Crystal record: BaCaSc8Ga10 (I4/mmm)

BaCaSc8Ga10 was modelled from CaSc4Ga5 (P4/mmm) by replacing 50% of the Ca by Ba in an ordered pattern.

How was it computed?
VASP relaxed the cell in r2SCAN, with PBE PAW potentials (Ca_sv, Sc_sv, Ga_d, Ba_sv_GW), a 520 eV cutoff, Gaussian smearing of 0.1 eV. A copy was also relaxed with PBEsol (VASP) and the machine-learned potential PET-OMAD-S.

Computing times, on virtual CPUs of a shared Intel Xeon server
Method | k-points | One run
r2SCAN (VASP) | 6×6×6 | 7 min on 16 CPUs
PBEsol (VASP) | 6×6×6 | 2.7 min on 16 CPUs
v2-sregTM (VASP) | 6×6×6 | 11 min on 16 CPUs
PET-OMAD-S | n/a | under 1 s on 1 CPU
One run is the wall time to compute the 20-atom cell from scratch, at fixed geometry with those k-points, plus any analysis of its bands, orbitals and charges, which differs between methods.

The density of states is a broadened average over interpolated bands, and can be 20% or more from the value at the Fermi level itself.

Where are the atoms?
data_BaCaSc8Ga10
_symmetry_space_group_name_H-M 'I4/mmm'
_symmetry_Int_Tables_number 139
_cell_length_a 4.888
_cell_length_b 4.888
_cell_length_c 34.294
_cell_angle_alpha 90
_cell_angle_beta 90
_cell_angle_gamma 90
loop_
_atom_site_label
_atom_site_fract_x
_atom_site_fract_y
_atom_site_fract_z
Ba1 0 0 0
Ca1 0 0 0.5
Sc1 0 0 0.1112
Sc2 0 0 0.3932
Sc3 0 0 0.2039
Sc4 0 0 0.298
Ga1 0 0.5 0.25
Ga2 0 0.5 0.0654
Ga3 0 0.5 0.1562

What does the calculation predict?
Formation energy (eV/atom): r2SCAN gives −0.575, PBEsol gives −0.565, PET-OMAD-S gives −0.561
Volume per atom (Å³): r2SCAN gives 20.48, PBEsol gives 19.79, PET-OMAD-S gives 19.77
Bulk modulus (GPa): PET-OMAD-S gives 67
Density of states within 0.4 eV of E_F (states/eV per atom): r2SCAN gives 0.53, PBEsol gives 0.58

It has no band gap in r2SCAN.

What is known of its stability?
At 0 K, PET-OMAD-S finds it unstable, with imaginary vibration in a supercell of 80 atoms (down to 34i cm⁻¹). Its r2SCAN energy of mixing from CaSc4Ga5 and BaSc4Ga5 in the P4/mmm structure is +12 meV/atom.